Relaxed structures: Sc4Au3Sn

In Sc4Au3Sn, one Sn atom in 4 was replaced by Al, Zn or Ge. All runs used one cell of 32 atoms, in which the atoms and the lattice relaxed.

Sc4Au3Sn (R-3m), relaxed in PBEsol:
{"group": "R-3m", "cell": {"a": 4.807, "c": 23.55}, "sites": [["Au", "3a", 0, 0, 0], ["Au", "6c", 0, 0, 0.2488], ["Sc", "6c", 0, 0, 0.1208], ["Sc", "6c", 0, 0, 0.3712], ["Sn", "3b", 0, 0, 0.5]]}

Sc4Au3Sn (R-3m), relaxed in r2SCAN+SOC:
{"group": "R-3m", "cell": {"a": 4.799, "c": 24.412}, "sites": [["Au", "3a", 0, 0, 0], ["Au", "6c", 0, 0, 0.2593], ["Sc", "6c", 0, 0, 0.1205], ["Sc", "6c", 0, 0, 0.373], ["Sn", "3b", 0, 0, 0.5]]}

Sc4Au3Sn (R-3m), relaxed in HSE06:
{"group": "R-3m", "cell": {"a": 4.824, "c": 24.376}, "sites": [["Au", "3a", 0, 0, 0], ["Au", "6c", 0, 0, 0.2586], ["Sc", "6c", 0, 0, 0.1207], ["Sc", "6c", 0, 0, 0.373], ["Sn", "3b", 0, 0, 0.5]]}

Sc4Au3Sn (R-3m), relaxed in HSEsol:
{"group": "R-3m", "cell": {"a": 4.78, "c": 24.103}, "sites": [["Au", "3a", 0, 0, 0], ["Au", "6c", 0, 0, 0.2582], ["Sc", "6c", 0, 0, 0.1209], ["Sc", "6c", 0, 0, 0.373], ["Sn", "3b", 0, 0, 0.5]]}

Al substituting for Sn in Sc4Au3Sn (R-3m), 1 in 4, relaxed in r2SCAN:
{"group": "R-3m", "cell": {"a": 9.7, "c": 23.594}, "sites": [["Al", "3a", 0, 0, 0], ["Au", "3b", 0, 0, 0.5], ["Au", "6c", 0, 0, 0.2505], ["Au", "9d", 0, 0.5, 0.5], ["Au", "18h", 0.0232, 0.5116, 0.7443], ["Sc", "6c", 0, 0, 0.1282], ["Sc", "6c", 0, 0, 0.3805], ["Sc", "18h", 0.0013, 0.5007, 0.6214], ["Sc", "18h", 0.0024, 0.5012, 0.1294], ["Sn", "9e", 0, 0.5, 0]]}

Al substituting for Sn in Sc4Au3Sn (R-3m), 1 in 4, relaxed in PBEsol:
{"group": "R-3m", "cell": {"a": 9.603, "c": 23.41}, "sites": [["Al", "3a", 0, 0, 0], ["Au", "3b", 0, 0, 0.5], ["Au", "6c", 0, 0, 0.2532], ["Au", "9d", 0, 0.5, 0.5], ["Au", "18h", 0.0172, 0.5086, 0.7435], ["Sc", "6c", 0, 0, 0.1281], ["Sc", "6c", 0, 0, 0.3805], ["Sc", "18h", 0.0015, 0.5008, 0.1291], ["Sc", "18h", 0.0018, 0.5009, 0.6211], ["Sn", "9e", 0, 0.5, 0]]}

Al substituting for Sn in Sc4Au3Sn (R-3m), 1 in 4, relaxed in r2SCAN+SOC:
{"group": "R-3m", "cell": {"a": 9.685, "c": 23.531}, "sites": [["Al", "3a", 0, 0, 0], ["Au", "3b", 0, 0, 0.5], ["Au", "6c", 0, 0, 0.2525], ["Au", "9d", 0, 0.5, 0.5], ["Au", "18h", 0.0252, 0.5126, 0.7435], ["Sc", "6c", 0, 0, 0.1288], ["Sc", "6c", 0, 0, 0.3811], ["Sc", "18h", 0.0012, 0.5006, 0.6212], ["Sc", "18h", 0.0026, 0.5013, 0.1296], ["Sn", "9e", 0, 0.5, 0]]}

Al substituting for Sn in Sc4Au3Sn (R-3m), 1 in 4, relaxed in HSE06:
{"group": "R-3m", "cell": {"a": 9.705, "c": 23.684}, "sites": [["Al", "3a", 0, 0, 0], ["Au", "3b", 0, 0, 0.5], ["Au", "6c", 0, 0, 0.2484], ["Au", "9d", 0, 0.5, 0.5], ["Au", "18h", 0.0186, 0.5093, 0.7461], ["Sc", "6c", 0, 0, 0.1276], ["Sc", "6c", 0, 0, 0.3795], ["Sc", "18h", 0.0016, 0.5008, 0.129], ["Sc", "18h", 0.0023, 0.5012, 0.6217], ["Sn", "9e", 0, 0.5, 0]]}

Al substituting for Sn in Sc4Au3Sn (R-3m), 1 in 4, relaxed in HSEsol:
{"group": "R-3m", "cell": {"a": 9.615, "c": 23.439}, "sites": [["Al", "3a", 0, 0, 0], ["Au", "3b", 0, 0, 0.5], ["Au", "6c", 0, 0, 0.2498], ["Au", "9d", 0, 0.5, 0.5], ["Au", "18h", 0.0187, 0.5094, 0.7453], ["Sc", "6c", 0, 0, 0.1279], ["Sc", "6c", 0, 0, 0.3797], ["Sc", "18h", 0.0017, 0.5009, 0.1291], ["Sc", "18h", 0.0019, 0.501, 0.6216], ["Sn", "9e", 0, 0.5, 0]]}

Zn substituting for Sn in Sc4Au3Sn (R-3m), 1 in 4, relaxed in r2SCAN:
{"group": "R-3m", "cell": {"a": 9.683, "c": 23.59}, "sites": [["Au", "3b", 0, 0, 0.5], ["Au", "6c", 0, 0, 0.2521], ["Au", "9d", 0, 0.5, 0.5], ["Au", "18h", 0.0164, 0.5082, 0.7454], ["Sc", "6c", 0, 0, 0.1268], ["Sc", "6c", 0, 0, 0.3798], ["Sc", "18h", 0.0001, 0.5, 0.1291], ["Sc", "18h", 0.0065, 0.5033, 0.6219], ["Sn", "9e", 0, 0.5, 0], ["Zn", "3a", 0, 0, 0]]}

Zn substituting for Sn in Sc4Au3Sn (R-3m), 1 in 4, relaxed in PBEsol:
{"group": "R-3m", "cell": {"a": 9.588, "c": 23.405}, "sites": [["Au", "3b", 0, 0, 0.5], ["Au", "6c", 0, 0, 0.2543], ["Au", "9d", 0, 0.5, 0.5], ["Au", "18h", 0.0114, 0.5057, 0.7448], ["Sc", "6c", 0, 0, 0.1266], ["Sc", "6c", 0, 0, 0.3799], ["Sc", "18h", 0.0007, 0.5003, 0.8711], ["Sc", "18h", 0.0069, 0.5035, 0.6217], ["Sn", "9e", 0, 0.5, 0], ["Zn", "3a", 0, 0, 0]]}

Zn substituting for Sn in Sc4Au3Sn (R-3m), 1 in 4, relaxed in r2SCAN+SOC:
{"group": "R-3m", "cell": {"a": 9.666, "c": 23.537}, "sites": [["Au", "3b", 0, 0, 0.5], ["Au", "6c", 0, 0, 0.2534], ["Au", "9d", 0, 0.5, 0.5], ["Au", "18h", 0.0173, 0.5086, 0.7446], ["Sc", "6c", 0, 0, 0.1271], ["Sc", "6c", 0, 0, 0.3803], ["Sc", "18h", 0, 0.5, 0.1293], ["Sc", "18h", 0.0063, 0.5032, 0.6217], ["Sn", "9e", 0, 0.5, 0], ["Zn", "3a", 0, 0, 0]]}

Zn substituting for Sn in Sc4Au3Sn (R-3m), 1 in 4, relaxed in HSE06:
{"group": "R-3m", "cell": {"a": 9.699, "c": 23.656}, "sites": [["Au", "3b", 0, 0, 0.5], ["Au", "6c", 0, 0, 0.2506], ["Au", "9d", 0, 0.5, 0.5], ["Au", "18h", 0.0147, 0.5074, 0.7466], ["Sc", "6c", 0, 0, 0.1266], ["Sc", "6c", 0, 0, 0.3791], ["Sc", "18h", 0.0001, 0.5001, 0.1288], ["Sc", "18h", 0.0064, 0.5032, 0.6221], ["Sn", "9e", 0, 0.5, 0], ["Zn", "3a", 0, 0, 0]]}

Zn substituting for Sn in Sc4Au3Sn (R-3m), 1 in 4, relaxed in HSEsol:
{"group": "R-3m", "cell": {"a": 9.606, "c": 23.416}, "sites": [["Au", "3b", 0, 0, 0.5], ["Au", "6c", 0, 0, 0.252], ["Au", "9d", 0, 0.5, 0.5], ["Au", "18h", 0.0138, 0.5069, 0.746], ["Sc", "6c", 0, 0, 0.1267], ["Sc", "6c", 0, 0, 0.3793], ["Sc", "18h", 0.0001, 0.5, 0.8712], ["Sc", "18h", 0.0066, 0.5033, 0.622], ["Sn", "9e", 0, 0.5, 0], ["Zn", "3a", 0, 0, 0]]}

Ge substituting for Sn in Sc4Au3Sn (R-3m), 1 in 4, relaxed in r2SCAN:
{"group": "R-3m", "cell": {"a": 9.547, "c": 24.449}, "sites": [["Au", "3a", 0, 0, 0], ["Au", "6c", 0, 0, 0.2423], ["Au", "9e", 0, 0.5, 0], ["Au", "18h", 0.0042, 0.5021, 0.7371], ["Ge", "3b", 0, 0, 0.5], ["Sc", "6c", 0, 0, 0.1199], ["Sc", "6c", 0, 0, 0.371], ["Sc", "18h", 0.0056, 0.5028, 0.3752], ["Sc", "18h", 0.0193, 0.5096, 0.1221], ["Sn", "9d", 0, 0.5, 0.5]]}

Ge substituting for Sn in Sc4Au3Sn (R-3m), 1 in 4, relaxed in PBEsol:
{"group": "R-3m", "cell": {"a": 9.524, "c": 23.799}, "sites": [["Au", "3b", 0, 0, 0.5], ["Au", "6c", 0, 0, 0.2562], ["Au", "9d", 0, 0.5, 0.5], ["Au", "18h", 0.0098, 0.5049, 0.243], ["Ge", "3a", 0, 0, 0], ["Sc", "6c", 0, 0, 0.1268], ["Sc", "6c", 0, 0, 0.3787], ["Sc", "18h", 0.0057, 0.5029, 0.8734], ["Sc", "18h", 0.016, 0.508, 0.623], ["Sn", "9e", 0, 0.5, 0]]}

Ge substituting for Sn in Sc4Au3Sn (R-3m), 1 in 4, relaxed in r2SCAN+SOC:
{"group": "R-3m", "cell": {"a": 9.514, "c": 24.503}, "sites": [["Au", "3a", 0, 0, 0], ["Au", "6c", 0, 0, 0.2403], ["Au", "9e", 0, 0.5, 0], ["Au", "18h", 0.004, 0.502, 0.7362], ["Ge", "3b", 0, 0, 0.5], ["Sc", "6c", 0, 0, 0.1194], ["Sc", "6c", 0, 0, 0.3704], ["Sc", "18h", 0.0063, 0.5032, 0.3755], ["Sc", "18h", 0.0202, 0.5101, 0.1217], ["Sn", "9d", 0, 0.5, 0.5]]}

Ge substituting for Sn in Sc4Au3Sn (R-3m), 1 in 4, relaxed in HSE06:
{"group": "R-3m", "cell": {"a": 9.59, "c": 24.328}, "sites": [["Au", "3a", 0, 0, 0], ["Au", "6c", 0, 0, 0.2446], ["Au", "9e", 0, 0.5, 0], ["Au", "18h", 0.0036, 0.5018, 0.7382], ["Ge", "3b", 0, 0, 0.5], ["Sc", "6c", 0, 0, 0.1204], ["Sc", "6c", 0, 0, 0.3714], ["Sc", "18h", 0.0039, 0.5019, 0.3748], ["Sc", "18h", 0.0172, 0.5086, 0.1222], ["Sn", "9d", 0, 0.5, 0.5]]}

Ge substituting for Sn in Sc4Au3Sn (R-3m), 1 in 4, relaxed in HSEsol:
{"group": "R-3m", "cell": {"a": 9.494, "c": 24.102}, "sites": [["Au", "3a", 0, 0, 0], ["Au", "6c", 0, 0, 0.2431], ["Au", "9e", 0, 0.5, 0], ["Au", "18h", 0.0042, 0.5021, 0.738], ["Ge", "3b", 0, 0, 0.5], ["Sc", "6c", 0, 0, 0.1203], ["Sc", "6c", 0, 0, 0.3716], ["Sc", "18h", 0.0047, 0.5023, 0.375], ["Sc", "18h", 0.0175, 0.5087, 0.1224], ["Sn", "9d", 0, 0.5, 0.5]]}
